Relaxed structures: GaAl4Sb5

Films of GaAl4Sb5 with (11-20) faces were cut to different thicknesses. Each has the bulk's composition, and bare surfaces. Indices refer to the conventional cell of the ordered crystal (R3m). On the cubic axes of the simpler crystal in which Al and Ga aren't told apart, (11-20) is of the type {110}. The in-plane lattice was held at the bulk's, and all atoms relaxed.

The (11-20) surface of GaAl4Sb5 (R3m), 4.3 Å film, relaxed in r2SCAN:
20
Lattice="17.9796 0.0007 0 -1.059 7.4822 0 0 0 15.1744" pbc="T T F"
Sb 11.8 0.21 6.229
Sb 4.407 1.668 6.223
Sb 14.98 3.2 6.223
Sb 7.571 4.681 6.221
Sb 0.156 6.185 6.242
Al 14.107 0.944 7.318
Al 6.707 2.418 7.312
Ga 17.286 3.916 7.291
Al 9.872 5.428 7.309
Al 2.476 6.894 7.323
Ga 17.816 0.175 7.884
Al 10.402 1.687 7.865
Al 3.006 3.153 7.852
Al 13.577 4.685 7.857
Al 6.178 6.159 7.862
Sb 0.685 2.444 8.933
Sb 11.271 3.951 8.945
Sb 8.1 0.94 8.953
Sb 3.877 5.41 8.951
Sb 14.451 6.941 8.951

The (11-20) surface of GaAl4Sb5 (R3m), 4.3 Å film, relaxed in PBEsol:
20
Lattice="17.9169 0.0001 0 -1.0556 7.458 0 0 0 15.1744" pbc="T T F"
Sb 11.76 0.206 6.212
Sb 4.406 1.643 6.207
Sb 14.928 3.196 6.214
Sb 7.551 4.658 6.204
Sb 0.167 6.152 6.238
Al 14.041 0.962 7.34
Al 6.678 2.418 7.338
Ga 17.223 3.9 7.308
Al 9.827 5.422 7.334
Al 2.469 6.87 7.351
Al 10.354 1.693 7.84
Al 2.997 3.141 7.823
Al 13.513 4.691 7.835
Al 6.151 6.147 7.837
Ga 17.75 0.171 7.867
Sb 0.695 2.423 8.936
Sb 8.079 0.929 8.97
Sb 11.232 3.935 8.962
Sb 3.878 5.372 8.968
Sb 14.401 6.925 8.96

The (11-20) surface of GaAl4Sb5 (R3m), 6.5 Å film, relaxed in r2SCAN:
30
Lattice="17.9796 0.0007 0 -1.059 7.4822 0 0 0 17.3488" pbc="T T F"
Sb 11.619 0.397 6.244
Sb 4.208 1.89 6.238
Sb 14.8 3.385 6.244
Sb 7.38 4.886 6.243
Sb -0.034 6.38 6.253
Al 6.702 2.424 6.944
Ga 17.289 3.914 6.936
Al 9.876 5.42 6.946
Al 2.472 6.91 6.94
Al 14.116 0.923 6.953
Sb 8.095 0.948 8.674
Al 10.782 1.278 8.674
Sb 0.692 2.45 8.674
Al 3.379 2.765 8.674
Sb 11.272 3.941 8.674
Al 13.96 4.263 8.674
Sb 3.858 5.432 8.674
Al 6.546 5.768 8.674
Sb 14.454 6.926 8.674
Ga -0.848 7.282 8.674
Al 14.116 0.923 10.396
Al 6.702 2.424 10.404
Ga 17.289 3.914 10.413
Al 9.876 5.42 10.403
Al 2.472 6.91 10.408
Sb 11.619 0.397 11.105
Sb 4.208 1.89 11.111
Sb 14.8 3.385 11.104
Sb 7.38 4.886 11.106
Sb -0.034 6.38 11.096

The (11-20) surface of GaAl4Sb5 (R3m), 8.7 Å film, relaxed in r2SCAN:
40
Lattice="17.9796 0.0007 0 -1.059 7.4822 0 0 0 19.5232" pbc="T T F"
Sb 11.618 0.398 6.206
Sb 4.208 1.887 6.197
Sb 14.801 3.388 6.202
Sb 7.378 4.886 6.203
Sb -0.045 6.383 6.235
Al 14.065 0.983 7.047
Al 6.652 2.477 7.038
Ga 17.24 3.963 7.033
Al 9.824 5.474 7.039
Al 2.417 6.964 7.042
Al 10.706 1.363 8.538
Al 3.3 2.851 8.532
Al 13.884 4.353 8.534
Al 6.471 5.85 8.537
Ga -0.94 7.367 8.561
Sb 8.045 1.004 8.735
Sb 0.638 2.505 8.736
Sb 11.22 3.999 8.731
Sb 3.81 5.488 8.736
Sb 14.394 6.987 8.741
Sb 11.749 0.258 10.792
Sb 4.339 1.747 10.787
Sb 14.924 3.246 10.782
Sb 7.515 4.745 10.788
Sb 0.109 6.247 10.787
Al 14.414 0.612 10.989
Al 7.001 2.109 10.986
Ga -0.41 3.626 10.962
Al 10.177 5.104 10.985
Al 2.77 6.592 10.991
Ga 17.769 0.222 12.491
Al 10.354 1.733 12.484
Al 2.947 3.223 12.481
Al 13.536 4.724 12.476
Al 6.122 6.218 12.485
Sb 7.908 1.145 13.321
Sb 0.485 2.642 13.288
Sb 11.088 4.14 13.317
Sb 3.678 5.628 13.326
Sb 14.272 7.129 13.321
